Relaxed structures: C4H10Cl2N10Zn

Biaxial strain was applied to C4H10Cl2N10Zn in the (001) plane. Positive strain is tensile. The atoms and the rest of the lattice relaxed, so that the only stress is the imposed one.

C4H10Cl2N10Zn (C2/c), relaxed in HSE06+D3 (VASP):
{"group": "C2/c", "cell": {"a": 13.43, "b": 9.722, "c": 10.945, "beta": 123.52}, "sites": [["C", "8f", 0.0278, 0.3463, 0.969], ["C", "8f", 0.1202, 0.2298, 0.5527], ["Cl", "8f", 0.1689, 0.0305, 0.8486], ["H", "8f", 0.077, 0.4102, 0.9396], ["H", "8f", 0.194, 0.2818, 0.837], ["H", "8f", 0.2058, 0.3102, 0.2813], ["H", "8f", 0.2312, 0.4169, 0.7771], ["H", "8f", 0.2391, 0.1091, 0.5489], ["N", "8f", 0.024, 0.2131, 0.4178], ["N", "8f", 0.0689, 0.2869, 0.0939], ["N", "8f", 0.0899, 0.3153, 0.626], ["N", "8f", 0.162, 0.3639, 0.768], ["N", "8f", 0.2281, 0.1771, 0.6103], ["Zn", "4e", 0, 0.0986, 0.25]]}

C4H10Cl2N10Zn (C2/c), relaxed in r2SCAN+D3(BJ) (our DFT code):
{"group": "C2/c", "cell": {"a": 13.244, "b": 9.559, "c": 10.871, "beta": 122.98}, "sites": [["C", "8f", 0.029, 0.3499, 0.9663], ["C", "8f", 0.1207, 0.2316, 0.5532], ["Cl", "8f", 0.1684, 0.0328, 0.8478], ["H", "8f", 0.0786, 0.4143, 0.9355], ["H", "8f", 0.1968, 0.2854, 0.8384], ["H", "8f", 0.2059, 0.3118, 0.2793], ["H", "8f", 0.2334, 0.421, 0.7755], ["H", "8f", 0.2409, 0.1079, 0.55], ["N", "8f", 0.0236, 0.2144, 0.4182], ["N", "8f", 0.071, 0.2895, 0.092], ["N", "8f", 0.0897, 0.3186, 0.6275], ["N", "8f", 0.1636, 0.3695, 0.7699], ["N", "8f", 0.2301, 0.1792, 0.6106], ["Zn", "4e", 0, 0.1011, 0.25]]}

C4H10Cl2N10Zn (C2/c), +1.2% biaxial strain in the (001) plane, relaxed in HSE06+D3 (VASP):
{"group": "C2/c", "cell": {"a": 13.577, "b": 9.845, "c": 10.911, "beta": 123.82}, "sites": [["C", "8f", 0.026, 0.3437, 0.4692], ["C", "8f", 0.1208, 0.229, 0.0529], ["Cl", "8f", 0.1681, 0.0307, 0.3482], ["H", "8f", 0.0746, 0.4073, 0.44], ["H", "8f", 0.1958, 0.2832, 0.3388], ["H", "8f", 0.2052, 0.3075, 0.7812], ["H", "8f", 0.2315, 0.4161, 0.2772], ["H", "8f", 0.2385, 0.1099, 0.0491], ["N", "8f", 0.0244, 0.2105, 0.9179], ["N", "8f", 0.0677, 0.2832, 0.5941], ["N", "8f", 0.0912, 0.3144, 0.1261], ["N", "8f", 0.1634, 0.3636, 0.2685], ["N", "8f", 0.2279, 0.1776, 0.1105], ["Zn", "4e", 0, 0.0956, 0.75]]}

C4H10Cl2N10Zn (C2/c), +1.2% biaxial strain in the (001) plane, relaxed in rVV10 (our DFT code):
{"group": "C2/c", "cell": {"a": 13.41, "b": 9.72, "c": 10.831, "beta": 122.93}, "sites": [["C", "8f", 0.0277, 0.3488, 0.9641], ["C", "8f", 0.1208, 0.2309, 0.5547], ["Cl", "8f", 0.1696, 0.0358, 0.8501], ["H", "8f", 0.0766, 0.4129, 0.9325], ["H", "8f", 0.1999, 0.2889, 0.8435], ["H", "8f", 0.2053, 0.3103, 0.2783], ["H", "8f", 0.2338, 0.4231, 0.7765], ["H", "8f", 0.2395, 0.1074, 0.5498], ["N", "8f", 0.0231, 0.2116, 0.4195], ["N", "8f", 0.0708, 0.2866, 0.0905], ["N", "8f", 0.0908, 0.3189, 0.6296], ["N", "8f", 0.1652, 0.3716, 0.7731], ["N", "8f", 0.2296, 0.1795, 0.611], ["Zn", "4e", 0, 0.0963, 0.25]]}

C4H10Cl2N10Zn (C2/c), +1.2% biaxial strain in the (001) plane, relaxed in r2SCAN+D3(BJ) (our DFT code):
{"group": "C2/c", "cell": {"a": 13.388, "b": 9.685, "c": 10.826, "beta": 123.25}, "sites": [["C", "8f", 0.027, 0.3471, 0.9662], ["C", "8f", 0.1213, 0.2303, 0.5535], ["Cl", "8f", 0.1676, 0.0333, 0.8473], ["H", "8f", 0.0758, 0.4114, 0.9356], ["H", "8f", 0.1987, 0.2863, 0.8405], ["H", "8f", 0.2051, 0.3094, 0.279], ["H", "8f", 0.2339, 0.4198, 0.776], ["H", "8f", 0.2401, 0.1082, 0.5501], ["N", "8f", 0.024, 0.2114, 0.4184], ["N", "8f", 0.0695, 0.2857, 0.092], ["N", "8f", 0.0913, 0.3175, 0.6278], ["N", "8f", 0.1651, 0.3687, 0.7708], ["N", "8f", 0.2297, 0.179, 0.6109], ["Zn", "4e", 0, 0.0977, 0.25]]}

C4H10Cl2N10Zn (C2/c), +2.4% biaxial strain in the (001) plane, relaxed in HSE06+D3 (VASP):
{"group": "C2/c", "cell": {"a": 13.738, "b": 9.961, "c": 10.885, "beta": 124.21}, "sites": [["C", "8f", 0.0236, 0.3415, 0.468], ["C", "8f", 0.1218, 0.2287, 0.0538], ["Cl", "8f", 0.1673, 0.0291, 0.3472], ["H", "8f", 0.0714, 0.4045, 0.4387], ["H", "8f", 0.1982, 0.2832, 0.3418], ["H", "8f", 0.2042, 0.3052, 0.7804], ["H", "8f", 0.2327, 0.4146, 0.2795], ["H", "8f", 0.2381, 0.1116, 0.0494], ["N", "8f", 0.0253, 0.2092, 0.9185], ["N", "8f", 0.0658, 0.2808, 0.5933], ["N", "8f", 0.0932, 0.3136, 0.1274], ["N", "8f", 0.1654, 0.3624, 0.2707], ["N", "8f", 0.2282, 0.1786, 0.1112], ["Zn", "4e", 0, 0.0945, 0.75]]}

C4H10Cl2N10Zn (C2/c), +2.4% biaxial strain in the (001) plane, relaxed in rVV10 (our DFT code):
{"group": "C2/c", "cell": {"a": 13.569, "b": 9.835, "c": 10.801, "beta": 123.29}, "sites": [["C", "8f", 0.0254, 0.3464, 0.4632], ["C", "8f", 0.1216, 0.2304, 0.0554], ["Cl", "8f", 0.169, 0.0344, 0.3488], ["H", "8f", 0.0735, 0.41, 0.4316], ["H", "8f", 0.2015, 0.2885, 0.3461], ["H", "8f", 0.2044, 0.308, 0.7777], ["H", "8f", 0.2347, 0.4211, 0.2788], ["H", "8f", 0.2389, 0.1088, 0.0499], ["N", "8f", 0.0239, 0.21, 0.9199], ["N", "8f", 0.069, 0.2839, 0.59], ["N", "8f", 0.0926, 0.3179, 0.1306], ["N", "8f", 0.1668, 0.3702, 0.2751], ["N", "8f", 0.2295, 0.1801, 0.1115], ["Zn", "4e", 0, 0.0947, 0.75]]}

C4H10Cl2N10Zn (C2/c), +2.4% biaxial strain in the (001) plane, relaxed in r2SCAN+D3(BJ) (our DFT code):
{"group": "C2/c", "cell": {"a": 13.547, "b": 9.8, "c": 10.8, "beta": 123.62}, "sites": [["C", "8f", 0.0246, 0.3446, 0.4652], ["C", "8f", 0.1223, 0.2298, 0.0544], ["Cl", "8f", 0.1669, 0.0317, 0.3461], ["H", "8f", 0.0727, 0.4082, 0.4345], ["H", "8f", 0.2006, 0.2858, 0.3432], ["H", "8f", 0.204, 0.307, 0.7784], ["H", "8f", 0.235, 0.4178, 0.2783], ["H", "8f", 0.2398, 0.1097, 0.0504], ["N", "8f", 0.025, 0.2097, 0.9191], ["N", "8f", 0.0676, 0.2827, 0.5913], ["N", "8f", 0.0932, 0.3164, 0.129], ["N", "8f", 0.1669, 0.3671, 0.2729], ["N", "8f", 0.2299, 0.1796, 0.1115], ["Zn", "4e", 0, 0.0961, 0.75]]}

C4H10Cl2N10Zn (C2/c), +3.6% biaxial strain in the (001) plane, relaxed in HSE06+D3 (VASP):
{"group": "C2/c", "cell": {"a": 13.899, "b": 10.078, "c": 10.87, "beta": 124.65}, "sites": [["C", "8f", 0.0206, 0.339, 0.4664], ["C", "8f", 0.1231, 0.2283, 0.0545], ["Cl", "8f", 0.1663, 0.0276, 0.3457], ["H", "8f", 0.0677, 0.4011, 0.4369], ["H", "8f", 0.2019, 0.283, 0.345], ["H", "8f", 0.2031, 0.3038, 0.78], ["H", "8f", 0.2344, 0.4131, 0.281], ["H", "8f", 0.2376, 0.1123, 0.0494], ["N", "8f", 0.0263, 0.2079, 0.9191], ["N", "8f", 0.0638, 0.2783, 0.5923], ["N", "8f", 0.0957, 0.3121, 0.129], ["N", "8f", 0.1683, 0.3609, 0.2729], ["N", "8f", 0.2287, 0.1791, 0.1115], ["Zn", "4e", 0, 0.0934, 0.75]]}

C4H10Cl2N10Zn (C2/c), +3.6% biaxial strain in the (001) plane, relaxed in rVV10 (our DFT code):
{"group": "C2/c", "cell": {"a": 13.728, "b": 9.951, "c": 10.776, "beta": 123.67}, "sites": [["C", "8f", 0.0238, 0.3427, 0.4628], ["C", "8f", 0.1222, 0.2293, 0.0561], ["Cl", "8f", 0.169, 0.0335, 0.3485], ["H", "8f", 0.0715, 0.4051, 0.4311], ["H", "8f", 0.2032, 0.2873, 0.3482], ["H", "8f", 0.2032, 0.3043, 0.7774], ["H", "8f", 0.234, 0.4201, 0.2808], ["H", "8f", 0.2391, 0.1117, 0.0494], ["N", "8f", 0.0247, 0.2077, 0.9202], ["N", "8f", 0.0674, 0.2802, 0.59], ["N", "8f", 0.0938, 0.316, 0.1314], ["N", "8f", 0.1675, 0.368, 0.2768], ["N", "8f", 0.2293, 0.18, 0.1123], ["Zn", "4e", 0, 0.092, 0.75]]}

C4H10Cl2N10Zn (C2/c), +3.6% biaxial strain in the (001) plane, relaxed in r2SCAN+D3(BJ) (our DFT code):
{"group": "C2/c", "cell": {"a": 13.706, "b": 9.915, "c": 10.783, "beta": 124.01}, "sites": [["C", "8f", 0.0223, 0.3413, 0.4643], ["C", "8f", 0.1232, 0.2288, 0.0551], ["Cl", "8f", 0.166, 0.0306, 0.3449], ["H", "8f", 0.0698, 0.4041, 0.4335], ["H", "8f", 0.2029, 0.3047, 0.7781], ["H", "8f", 0.2037, 0.2855, 0.3455], ["H", "8f", 0.2354, 0.4168, 0.2792], ["H", "8f", 0.2396, 0.1113, 0.0503], ["N", "8f", 0.0259, 0.2077, 0.9196], ["N", "8f", 0.0657, 0.2795, 0.5907], ["N", "8f", 0.095, 0.3147, 0.13], ["N", "8f", 0.1688, 0.3655, 0.2744], ["N", "8f", 0.2301, 0.18, 0.112], ["Zn", "4e", 0, 0.0944, 0.75]]}

C4H10Cl2N10Zn (C2/c), +3.6% biaxial strain in the (001) plane, other dimensions held, relaxed in HSE06+D3 (VASP):
{"group": "C2/c", "cell": {"a": 13.9, "b": 10.078, "c": 11.075, "beta": 124.41}, "sites": [["C", "8f", 0.0238, 0.3384, 0.9737], ["C", "8f", 0.1206, 0.2263, 0.5503], ["Cl", "8f", 0.1667, 0.0265, 0.8454], ["H", "8f", 0.0714, 0.4012, 0.946], ["H", "8f", 0.1932, 0.2783, 0.8333], ["H", "8f", 0.2066, 0.3059, 0.2856], ["H", "8f", 0.2301, 0.4083, 0.7749], ["H", "8f", 0.2365, 0.1104, 0.5478], ["N", "8f", 0.0256, 0.2077, 0.4161], ["N", "8f", 0.065, 0.279, 0.0972], ["N", "8f", 0.0918, 0.3101, 0.622], ["N", "8f", 0.1625, 0.3571, 0.7638], ["N", "8f", 0.226, 0.176, 0.6085], ["Zn", "4e", 0, 0.0942, 0.25]]}

C4H10Cl2N10Zn (C2/c), +3.6% biaxial strain in the (001) plane, other dimensions held, relaxed in rVV10 (our DFT code):
{"group": "C2/c", "cell": {"a": 13.728, "b": 9.951, "c": 10.987, "beta": 123.53}, "sites": [["C", "8f", 0.0259, 0.3429, 0.4684], ["C", "8f", 0.1203, 0.228, 0.0524], ["Cl", "8f", 0.1687, 0.0311, 0.347], ["H", "8f", 0.0739, 0.406, 0.4384], ["H", "8f", 0.1964, 0.2827, 0.3383], ["H", "8f", 0.2066, 0.3084, 0.7821], ["H", "8f", 0.2319, 0.4144, 0.2756], ["H", "8f", 0.2375, 0.1079, 0.0488], ["N", "8f", 0.0241, 0.2087, 0.9178], ["N", "8f", 0.0683, 0.282, 0.5936], ["N", "8f", 0.0909, 0.3141, 0.1259], ["N", "8f", 0.1636, 0.3642, 0.2693], ["N", "8f", 0.2273, 0.1775, 0.1094], ["Zn", "4e", 0, 0.0948, 0.75]]}

C4H10Cl2N10Zn (C2/c), +3.6% biaxial strain in the (001) plane, other dimensions held, relaxed in r2SCAN+D3(BJ) (our DFT code):
{"group": "C2/c", "cell": {"a": 13.706, "b": 9.915, "c": 10.989, "beta": 123.87}, "sites": [["C", "8f", 0.0247, 0.3414, 0.4707], ["C", "8f", 0.1212, 0.2272, 0.0511], ["Cl", "8f", 0.1665, 0.0285, 0.3438], ["H", "8f", 0.0726, 0.4046, 0.4415], ["H", "8f", 0.1959, 0.2802, 0.335], ["H", "8f", 0.2062, 0.3079, 0.7832], ["H", "8f", 0.2326, 0.411, 0.2744], ["H", "8f", 0.2383, 0.1083, 0.0489], ["N", "8f", 0.0253, 0.2083, 0.9167], ["N", "8f", 0.0667, 0.2809, 0.5952], ["N", "8f", 0.0919, 0.3126, 0.1239], ["N", "8f", 0.1641, 0.3614, 0.2666], ["N", "8f", 0.2278, 0.1768, 0.109], ["Zn", "4e", 0, 0.096, 0.75]]}
